HfTa2NbC4 (I4/mmm)

The starting structure is that of TaC (Fm-3m), with 1/4 of the Ta replaced by Hf and 1/4 of the Ta replaced by Nb in one ordered arrangement.

How was it computed?
PBEsol: plane-wave DFT (Quantum ESPRESSO), gave the structure
PET-MAD-S 1.6: machine-learned potential, relaxed for itself

Computing times, on virtual CPUs of a shared server
Method | k-points | One run
PBEsol (Quantum ESPRESSO) | 12×12×12 | 3.4 min on 8 CPUs
r2SCAN (Quantum ESPRESSO) | 12×12×12 | 13 min on 16 CPUs
PET-MAD-S 1.6 | n/a | under 1 s on 1 CPU
One run is the wall time to compute the 8-atom cell from scratch, at fixed geometry with those k-points, plus any analysis of its bands, orbitals and charges, which differs between methods.

The density of states is a broadened average over interpolated bands, and can be 20% or more from the value at the Fermi level itself. The formation energy's elemental references include diamond-cubic C. The k-mesh alone can make changes of about 3% in the density of states, so its trend here is hardly resolved.

Where are the atoms?
data_HfTa2NbC4
_symmetry_space_group_name_H-M 'I4/mmm'
_symmetry_Int_Tables_number 139
_cell_length_a 4.479
_cell_length_b 4.479
_cell_length_c 8.955
_cell_angle_alpha 90
_cell_angle_beta 90
_cell_angle_gamma 90
loop_
_atom_site_label
_atom_site_fract_x
_atom_site_fract_y
_atom_site_fract_z
C1 0 0 0.2499
C2 0 0.5 0
Nb1 0 0 0.5
Hf1 0 0 0
Ta1 0 0.5 0.25

What does the calculation predict?
Formation energy (eV/atom): PBEsol gives −0.772, PET-MAD-S 1.6 gives −0.830
Volume per atom (Å³): PBEsol gives 11.23, PET-MAD-S 1.6 gives 11.39
Bulk modulus (GPa): PET-MAD-S 1.6 gives 257
Density of states at E_F (states/eV per atom): PBEsol gives 0.29

It has no band gap in PBEsol, and the states at the Fermi level are mainly Ta d, C p and Nb d.

What is known of its stability?
At 0 K, PET-MAD-S 1.6 finds no imaginary vibration in a supercell of 64 atoms.